Relaxed structures: Hf5ZrCN5

A uniaxial stress strained Hf5ZrCN5 along [001]. Positive strain is tensile. Indices refer to the conventional cell of the ordered crystal (Cm). The atoms and the rest of the lattice relaxed, so that the only stress is the imposed one.

Hf5ZrCN5 (Cm), relaxed in PBEsol:
{"group": "Cm", "cell": {"a": 16.642, "b": 3.202, "c": 5.551, "beta": 109.46}, "sites": [["C", "2a", 0.2506, 0, 0.253], ["Hf", "2a", 0, 0.5, 0.501], ["Hf", "2a", 0.0003, 0, 0.9993], ["Hf", "2a", 0.1674, 0.5, 0.3324], ["Hf", "2a", 0.3325, 0.5, 0.1678], ["Hf", "2a", 0.333, 0, 0.6643], ["N", "2a", 0.0806, 0, 0.4109], ["N", "2a", 0.0807, 0.5, 0.9173], ["N", "2a", 0.2521, 0.5, 0.7494], ["N", "2a", 0.4177, 0.5, 0.5848], ["N", "2a", 0.4183, 0, 0.0846], ["Zr", "2a", 0.1668, 0, 0.8351]]}

Hf5ZrCN5 (Cm), -0.8% uniaxial strain along [001], relaxed in r2SCAN:
12
Lattice="-0.0004 3.226 0.0004 -5.54 0.0025 -0.0056 2.7777 -1.6117 7.9152" pbc="T T T"
N -3.696 0.003 1.296
N -0.919 1.613 1.288
Hf -4.6 1.616 2.643
Hf -1.859 0.002 2.656
N 0.022 0.001 3.914
C -2.782 1.616 3.941
Hf -3.675 0.003 5.254
Zr -0.931 1.615 5.271
N -1.862 0.002 6.643
N 0.948 1.615 6.647
Hf 0.001 0.003 7.912
Hf -2.756 1.617 7.903

Hf5ZrCN5 (Cm), -0.8% uniaxial strain along [001], relaxed in PBEsol:
12
Lattice="-0.0003 3.2077 0.0002 -5.5065 0.0024 -0.0079 2.7642 -1.603 7.8688" pbc="T T T"
Hf -2.758 1.605 -0.004
N -3.671 0.002 1.291
N -0.914 1.604 1.284
Hf -1.842 0.002 2.632
Hf -4.576 1.606 2.621
N 0.02 0.001 3.899
C -2.761 1.606 3.918
Hf -3.655 0.002 5.227
Zr -0.918 1.606 5.24
N -1.844 0.002 6.591
N 0.942 1.605 6.599
Hf -2.737 1.607 7.856

Hf5ZrCN5 (Cm), -1.6% uniaxial strain along [001], relaxed in r2SCAN:
12
Lattice="-0.0003 3.2316 0.0005 -5.4953 0.0023 -0.0114 2.7639 -1.6141 7.9368" pbc="T T T"
Hf -2.753 1.617 -0.006
N -3.664 0.003 1.297
N -0.91 1.616 1.29
Hf -4.562 1.618 2.644
Hf -1.841 0.002 2.66
N 0.025 0.001 3.923
C -2.755 1.618 3.947
Hf -3.641 0.003 5.262
Zr -0.916 1.618 5.282
N -1.839 0.003 6.656
N 0.947 1.618 6.664
Hf -2.724 1.62 7.919

Hf5ZrCN5 (Cm), -1.6% uniaxial strain along [001], relaxed in PBEsol:
12
Lattice="-0.0002 3.2133 0.0004 -5.4621 0.0021 -0.0147 2.752 -1.6053 7.8916" pbc="T T T"
Hf -2.736 1.608 -0.007
N -3.64 0.002 1.291
N -0.905 1.607 1.286
Hf -1.824 0.002 2.637
Hf -4.538 1.609 2.622
N 0.024 0.001 3.909
C -2.733 1.609 3.925
Hf -3.62 0.003 5.235
Zr -0.903 1.609 5.252
N -1.82 0.002 6.604
N 0.943 1.609 6.617
Hf -2.704 1.61 7.872

Hf5ZrCN5 (Cm), -2.4% uniaxial strain along [001], relaxed in r2SCAN:
12
Lattice="-0.0002 3.2371 0.0006 -5.4506 0.0021 -0.0175 2.7506 -1.6164 7.9582" pbc="T T T"
Hf -2.73 1.62 -0.009
N -3.632 0.002 1.297
N -0.901 1.619 1.292
Hf -4.524 1.621 2.645
Hf -1.822 0.002 2.665
N 0.029 0.002 3.933
C -2.728 1.621 3.953
Hf -3.606 0.003 5.27
Zr -0.9 1.621 5.293
N -1.816 0.003 6.668
N 0.947 1.621 6.681
Hf -2.693 1.623 7.935

Hf5ZrCN5 (Cm), -2.4% uniaxial strain along [001], relaxed in PBEsol:
12
Lattice="-0.0001 3.2189 0.0006 -5.4177 0.0019 -0.0216 2.74 -1.6074 7.9145" pbc="T T T"
Hf -2.713 1.611 -0.01
N -3.608 0.002 1.291
N -0.896 1.61 1.288
Hf -1.805 0.002 2.641
Hf -4.499 1.612 2.622
N 0.029 0.001 3.919
C -2.706 1.612 3.931
Hf -3.585 0.003 5.243
Zr -0.887 1.612 5.263
N -1.797 0.003 6.617
N 0.943 1.612 6.635
Hf -2.672 1.613 7.889

Hf5ZrCN5 (Cm), -2.4% uniaxial strain along [001], other dimensions held, relaxed in r2SCAN:
12
Lattice="-0.0005 3.2203 0.0003 -5.4506 0.0026 0 2.7251 -1.6093 7.8936" pbc="T T T"
Hf -2.731 1.612 0
N -3.636 0.003 1.299
N -0.906 1.611 1.287
Hf -4.533 1.613 2.638
Hf -1.831 0.002 2.651
N 0.016 0.001 3.906
C -2.74 1.613 3.934
Hf -3.623 0.003 5.245
Zr -0.917 1.612 5.26
N -1.838 0.002 6.626
N 0.925 1.612 6.629
Hf -2.719 1.614 7.888

Hf5ZrCN5 (Cm), -2.4% uniaxial strain along [001], other dimensions held, relaxed in PBEsol:
12
Lattice="-0.0004 3.2021 0.0002 -5.4177 0.0024 -0.0013 2.7105 -1.6002 7.8458" pbc="T T T"
Hf -2.713 1.602 0
N -3.613 0.002 1.294
N -0.901 1.602 1.282
Hf -1.815 0.002 2.628
Hf -4.51 1.604 2.617
N 0.014 0.001 3.891
C -2.72 1.603 3.912
Hf -3.604 0.003 5.218
Zr -0.906 1.603 5.229
N -1.822 0.002 6.574
N 0.918 1.602 6.581
Hf -2.701 1.604 7.84
